Relaxed structures: Fe

Shear strain was applied to pure Fe between [11-20] and [1-100]. The strain is the decrease of the right angle between them, in hundredths of a radian. Only the atoms relaxed in the strained cells.

Fe (P63/mmc), relaxed in WC (Quantum ESPRESSO):
{"group": "P6_3/mmc", "cell": {"a": 2.433, "c": 3.845}, "sites": [["Fe", "2c", "1/3", "2/3", 0.25]]}

Fe (P63/mmc), relaxed in mBEEF (VASP):
{"group": "P6_3/mmc", "cell": {"a": 2.421, "c": 3.817}, "sites": [["Fe", "2c", "1/3", "2/3", 0.25]]}

Fe (P63/mmc), +1.2% shear strain between [11-20] and [1-100], relaxed in r2SCAN (our DFT code):
{"group": "P2_1/m", "cell": {"a": 2.421, "b": 3.845, "c": 2.434, "beta": 119.48}, "sites": [["Fe", "2e", 0.3333, 0.75, 0.6677]]}

Fe (P63/mmc), +1.2% shear strain between [11-20] and [1-100], relaxed in PBEsol (VASP):
{"group": "P2_1/m", "cell": {"a": 2.415, "b": 3.836, "c": 2.428, "beta": 119.48}, "sites": [["Fe", "2e", 0.3333, 0.75, 0.6677]]}

Fe (P63/mmc), +1.2% shear strain between [11-20] and [1-100], relaxed in mBEEF (VASP):
{"group": "P2_1/m", "cell": {"a": 2.408, "b": 3.818, "c": 2.421, "beta": 119.48}, "sites": [["Fe", "2e", 0.3329, 0.75, 0.6677]]}

Fe (P63/mmc), +1.2% shear strain between [11-20] and [1-100], relaxed in r2SCAN+rVV10 (VASP):
{"group": "P2_1/m", "cell": {"a": 2.417, "b": 3.838, "c": 2.43, "beta": 119.48}, "sites": [["Fe", "2e", 0.3333, 0.75, 0.6677]]}

Fe (P63/mmc), +1.2% shear strain between [11-20] and [1-100], relaxed in HSE06 (our DFT code):
{"group": "P2_1/m", "cell": {"a": 2.404, "b": 3.792, "c": 2.417, "beta": 119.48}, "sites": [["Fe", "2e", 0.3333, 0.75, 0.6673]]}

Fe (P63/mmc), +1.2% shear strain between [11-20] and [1-100], relaxed in LDA (SIESTA):
{"group": "P2_1/m", "cell": {"a": 2.398, "b": 3.808, "c": 2.41, "beta": 119.48}, "sites": [["Fe", "2e", 0.3333, 0.75, 0.6676]]}

Fe (P63/mmc), +2.4% shear strain between [11-20] and [1-100], relaxed in r2SCAN (our DFT code):
{"group": "P2_1/m", "cell": {"a": 2.408, "b": 3.845, "c": 2.434, "beta": 118.97}, "sites": [["Fe", "2e", 0.3332, 0.75, 0.6687]]}

Fe (P63/mmc), +2.4% shear strain between [11-20] and [1-100], relaxed in PBEsol (VASP):
{"group": "P2_1/m", "cell": {"a": 2.402, "b": 3.836, "c": 2.428, "beta": 118.97}, "sites": [["Fe", "2e", 0.3332, 0.75, 0.6687]]}

Fe (P63/mmc), +2.4% shear strain between [11-20] and [1-100], relaxed in mBEEF (VASP):
{"group": "P2_1/m", "cell": {"a": 2.396, "b": 3.818, "c": 2.421, "beta": 118.97}, "sites": [["Fe", "2e", 0.3329, 0.75, 0.6687]]}

Fe (P63/mmc), +2.4% shear strain between [11-20] and [1-100], relaxed in r2SCAN+rVV10 (VASP):
{"group": "P2_1/m", "cell": {"a": 2.404, "b": 3.838, "c": 2.43, "beta": 118.97}, "sites": [["Fe", "2e", 0.3333, 0.75, 0.6688]]}

Fe (P63/mmc), +2.4% shear strain between [11-20] and [1-100], relaxed in HSE06 (our DFT code):
{"group": "P2_1/m", "cell": {"a": 2.392, "b": 3.792, "c": 2.417, "beta": 118.97}, "sites": [["Fe", "2e", 0.3332, 0.75, 0.668]]}

Fe (P63/mmc), +2.4% shear strain between [11-20] and [1-100], relaxed in LDA (SIESTA):
{"group": "P2_1/m", "cell": {"a": 2.385, "b": 3.808, "c": 2.411, "beta": 118.97}, "sites": [["Fe", "2e", 0.3333, 0.75, 0.6688]]}

Fe (P63/mmc), +3.6% shear strain between [11-20] and [1-100], relaxed in r2SCAN (our DFT code):
{"group": "P2_1/m", "cell": {"a": 2.396, "b": 3.845, "c": 2.434, "beta": 118.44}, "sites": [["Fe", "2e", 0.3331, 0.75, 0.6698]]}

Fe (P63/mmc), +3.6% shear strain between [11-20] and [1-100], relaxed in PBEsol (VASP):
{"group": "P2_1/m", "cell": {"a": 2.39, "b": 3.836, "c": 2.428, "beta": 118.44}, "sites": [["Fe", "2e", 0.3331, 0.75, 0.6698]]}

Fe (P63/mmc), +3.6% shear strain between [11-20] and [1-100], relaxed in WC (Quantum ESPRESSO):
{"group": "P2_1/m", "cell": {"a": 2.395, "b": 3.845, "c": 2.433, "beta": 118.44}, "sites": [["Fe", "2e", 0.3331, 0.75, 0.6697]]}

Fe (P63/mmc), +3.6% shear strain between [11-20] and [1-100], relaxed in mBEEF (VASP):
{"group": "P2_1/m", "cell": {"a": 2.383, "b": 3.818, "c": 2.421, "beta": 118.44}, "sites": [["Fe", "2e", 0.3329, 0.75, 0.6697]]}

Fe (P63/mmc), +3.6% shear strain between [11-20] and [1-100], relaxed in r2SCAN+rVV10 (VASP):
{"group": "P2_1/m", "cell": {"a": 2.392, "b": 3.838, "c": 2.43, "beta": 118.44}, "sites": [["Fe", "2e", 0.3331, 0.75, 0.6699]]}

Fe (P63/mmc), +3.6% shear strain between [11-20] and [1-100], relaxed in HSE06 (our DFT code):
{"group": "P2_1/m", "cell": {"a": 2.379, "b": 3.792, "c": 2.417, "beta": 118.44}, "sites": [["Fe", "2e", 0.333, 0.75, 0.669]]}

Fe (P63/mmc), +3.6% shear strain between [11-20] and [1-100], relaxed in LDA (SIESTA):
{"group": "P2_1/m", "cell": {"a": 2.373, "b": 3.808, "c": 2.411, "beta": 118.44}, "sites": [["Fe", "2e", 0.3329, 0.75, 0.67]]}
